Relaxed structures: Cs3RbCu2P2

One point defect at a time was put into Cs3RbCu2P2: Cu-on-P antisite (10-fold site); Rb vacancy. The perfect cell has 32 atoms. Its lattice was held, and the atoms relaxed.

Cs3RbCu2P2 (Pm), relaxed in r2SCAN:
{"group": "Pm", "cell": {"a": 6.349, "b": 6.251, "c": 6.963, "beta": 111.31}, "sites": [["Cs", "1a", 0.0202, 0, 0.9879], ["Cs", "1a", 0.6721, 0, 0.3122], ["Cs", "1b", 0.9391, 0.5, 0.6476], ["Cu", "2c", 0.4774, 0.2479, 0.8122], ["P", "1a", 0.2832, 0, 0.5895], ["P", "1b", 0.6573, 0.5, 0.0377], ["Rb", "1b", 0.2784, 0.5, 0.3259]]}

A neutral Cu-on-P antisite (10-fold site) in Cs3RbCu2P2 (Pm), 32-atom cell, relaxed in r2SCAN:
32
Lattice="4.0102 -6.2512 6.3695 -4.0102 -6.2512 -6.3695 8.6816 0 -6.7492" pbc="T T T"
Cs 1.84 -6.251 -10.712
P 5.12 -6.251 -9.415
Cu 5.798 -7.778 -7.972
Cu 5.798 -4.724 -7.972
Cs 2.495 -6.251 -6.711
P 6.375 -9.379 -6.556
P 6.375 -3.123 -6.556
Cs -3.893 -6.251 -6.356
Rb 9.68 -9.408 -4.789
Cs 5.857 -6.251 -4.799
Rb 9.68 -3.094 -4.789
Rb 3.403 -9.36 -4.463
Cs -0.424 -6.251 -4.477
Rb 3.403 -3.142 -4.463
Cu 9.065 -6.251 -3.085
P 2.817 -6.251 -2.799
Cs 6.921 -9.206 -2.432
Cs 6.921 -3.297 -2.432
Cs 0.452 -9.429 -2.345
Cs 0.452 -3.073 -2.345
Cu 3.455 -10.928 -1.304
Cu 3.501 -7.783 -1.345
Cu 3.501 -4.72 -1.345
Cu 3.455 -1.574 -1.304
Cu 9.756 -7.458 -1.121
Cu 9.756 -5.044 -1.121
Cs 0.1 -6.251 -0.314
Cs 6.452 -6.251 -0.092
P 4.13 -9.348 0.109
P 4.13 -3.154 0.109
Cs 3.381 -6.251 1.928
P 6.663 -6.251 3.708

A neutral Cu-on-P antisite (10-fold site) in Cs3RbCu2P2 (Pm), 32-atom cell, relaxed in PBEsol:
32
Lattice="4.0085 -6.0855 6.3101 -4.0085 -6.0855 -6.3101 8.5398 0 -6.5992" pbc="T T T"
Cs 1.705 -6.085 -10.56
P 4.892 -6.085 -9.317
Cu 5.688 -7.495 -7.824
Cu 5.688 -4.676 -7.824
Cs 2.409 -6.085 -6.571
P 6.315 -9.084 -6.426
P 6.315 -3.087 -6.426
Cs -3.953 -6.085 -6.319
Rb 9.575 -9.159 -4.681
Rb 9.575 -3.012 -4.681
Cs 5.762 -6.085 -4.638
Rb 3.371 -9.115 -4.397
Cs -0.494 -6.085 -4.404
Rb 3.371 -3.056 -4.397
Cu 8.909 -6.085 -2.99
P 2.694 -6.085 -2.769
Cs 0.458 -9.16 -2.323
Cs 6.86 -8.987 -2.345
Cs 6.86 -3.184 -2.345
Cs 0.458 -3.011 -2.323
Cu 3.411 -10.644 -1.257
Cu 3.456 -7.556 -1.299
Cu 3.456 -4.615 -1.299
Cu 3.411 -1.527 -1.257
Cu 9.609 -7.291 -1.036
Cu 9.609 -4.88 -1.036
Cs 0.106 -6.085 -0.265
Cs 6.363 -6.085 -0.048
P 4.132 -9.093 0.155
P 4.132 -3.078 0.155
Cs 3.357 -6.085 1.949
P 6.568 -6.085 3.685

A neutral Cu-on-P antisite (10-fold site) in Cs3RbCu2P2 (Pm), 32-atom cell, relaxed in r2SCAN+D4:
32
Lattice="3.9901 -6.2123 6.3492 -3.9901 -6.2123 -6.3492 8.6363 0 -6.7264" pbc="T T T"
Cs 1.824 -6.212 -10.682
P 5.081 -6.212 -9.394
Cu 5.769 -7.723 -7.941
Cu 5.769 -4.702 -7.941
Cs 2.483 -6.212 -6.684
P 6.353 -9.314 -6.521
P 6.353 -3.11 -6.521
Cs -3.868 -6.212 -6.336
Rb 9.632 -9.347 -4.78
Cs 5.823 -6.212 -4.769
Rb 9.632 -3.077 -4.78
Rb 3.383 -9.304 -4.458
Cs -0.427 -6.212 -4.454
Rb 3.383 -3.121 -4.458
Cu 9.012 -6.212 -3.082
P 2.792 -6.212 -2.796
Cs 6.88 -9.155 -2.433
Cs 6.88 -3.269 -2.433
Cs 0.445 -9.366 -2.34
Cs 0.445 -3.059 -2.34
Cu 3.439 -10.86 -1.3
Cu 3.483 -7.735 -1.338
Cu 3.483 -4.69 -1.338
Cu 3.439 -1.564 -1.3
Cu 9.709 -7.417 -1.122
Cu 9.709 -5.007 -1.122
Cs 0.105 -6.212 -0.299
Cs 6.42 -6.212 -0.097
P 4.118 -9.29 0.121
P 4.118 -3.134 0.121
Cs 3.361 -6.212 1.934
P 6.623 -6.212 3.685

A neutral Rb vacancy in Cs3RbCu2P2 (Pm), 32-atom cell, spin-polarized, relaxed in r2SCAN:
31
Lattice="4.0102 -6.2512 6.3695 -4.0102 -6.2512 -6.3695 8.6816 0 -6.7492" pbc="T T T"
Cs 1.806 -6.245 -10.876
P 5.214 -6.208 -9.242
Cu 5.778 -4.655 -7.817
Cu 5.869 -7.713 -7.738
Cs 2.505 -6.404 -6.719
P 6.309 -9.377 -6.312
P 6.314 -3.126 -6.342
Rb 9.612 -9.377 -4.713
Rb 3.205 -9.377 -4.453
Cs -0.498 -6.428 -4.518
Cs 5.816 -6.258 -4.506
Rb 3.339 -3.126 -4.482
Cs 7.472 -3.126 -2.956
P 9.224 -6.294 -2.872
P 2.628 -6.379 -2.74
Cs 6.744 -9.377 -2.404
Cs 0.343 -3.126 -2.421
Cs 0.169 -9.377 -2.178
Cu 3.491 -4.765 -1.517
Cu 3.491 -1.486 -1.517
Cu 9.788 -7.848 -1.447
Cu 9.88 -4.789 -1.369
Cu 3.392 -10.882 -1.287
Cu 3.392 -7.871 -1.287
Cs 6.515 -6.099 -0.349
P 4.346 -3.126 -0.328
Cs 0.18 -5.929 0.104
Cs 0.18 -0.323 0.104
P 4.055 -9.377 0.196
Cs 3.512 -6.075 1.852
P 6.638 -6.124 3.629

A neutral Rb vacancy in Cs3RbCu2P2 (Pm), 32-atom cell, spin-polarized, relaxed in PBEsol:
31
Lattice="4.0085 -6.0855 6.3101 -4.0085 -6.0855 -6.3101 8.5398 0 -6.5992" pbc="T T T"
Cs 1.691 -6.075 -10.698
P 5.031 -6.026 -9.117
Cu 5.677 -4.535 -7.668
Cu 5.751 -7.477 -7.598
Cs 2.416 -6.213 -6.6
P 6.23 -9.128 -6.178
P 6.262 -3.043 -6.18
Rb 9.509 -9.128 -4.633
Rb 3.164 -9.128 -4.381
Cs -0.547 -6.265 -4.447
Cs 5.699 -6.096 -4.388
Rb 3.292 -3.043 -4.423
P 9.04 -6.145 -2.807
Cs 7.367 -3.043 -2.842
P 2.511 -6.199 -2.704
Cs 6.696 -9.128 -2.355
Cs 0.325 -3.043 -2.411
Cs 0.176 -9.128 -2.132
Cu 3.441 -4.647 -1.462
Cu 3.441 -1.438 -1.462
Cu 9.685 -7.636 -1.358
Cu 3.35 -10.61 -1.253
Cu 3.35 -7.647 -1.253
Cu 9.76 -4.693 -1.288
Cs 6.424 -5.958 -0.29
P 4.344 -3.043 -0.272
Cs 0.178 -5.751 0.13
Cs 0.178 -0.335 0.13
P 4.076 -9.128 0.22
Cs 3.462 -5.906 1.863
P 6.52 -5.972 3.606

A neutral Rb vacancy in Cs3RbCu2P2 (Pm), 32-atom cell, spin-polarized, relaxed in r2SCAN+D4:
31
Lattice="3.9901 -6.2123 6.3492 -3.9901 -6.2123 -6.3492 8.6363 0 -6.7264" pbc="T T T"
Cs 1.796 -6.207 -10.835
P 5.174 -6.165 -9.224
Cu 5.749 -4.626 -7.791
Cu 5.84 -7.66 -7.717
Cs 2.493 -6.346 -6.686
P 6.287 -9.318 -6.288
P 6.29 -3.106 -6.31
Rb 9.568 -9.318 -4.719
Cs -0.502 -6.384 -4.497
Cs 5.786 -6.217 -4.486
Rb 3.318 -3.106 -4.474
Rb 3.196 -9.318 -4.447
P 9.164 -6.26 -2.875
Cs 7.408 -3.106 -2.921
P 2.607 -6.333 -2.74
Cs 6.715 -9.318 -2.411
Cs 0.335 -3.106 -2.415
Cs 0.169 -9.318 -2.188
Cu 3.477 -4.733 -1.507
Cu 3.477 -1.479 -1.507
Cu 9.739 -7.799 -1.442
Cu 9.83 -4.765 -1.368
Cu 3.375 -10.815 -1.286
Cu 3.375 -7.821 -1.286
Cs 6.483 -6.078 -0.337
P 4.323 -3.106 -0.296
Cs 0.183 -5.892 0.108
Cs 0.183 -0.32 0.108
P 4.052 -9.318 0.198
Cs 3.489 -6.041 1.852
P 6.597 -6.092 3.61
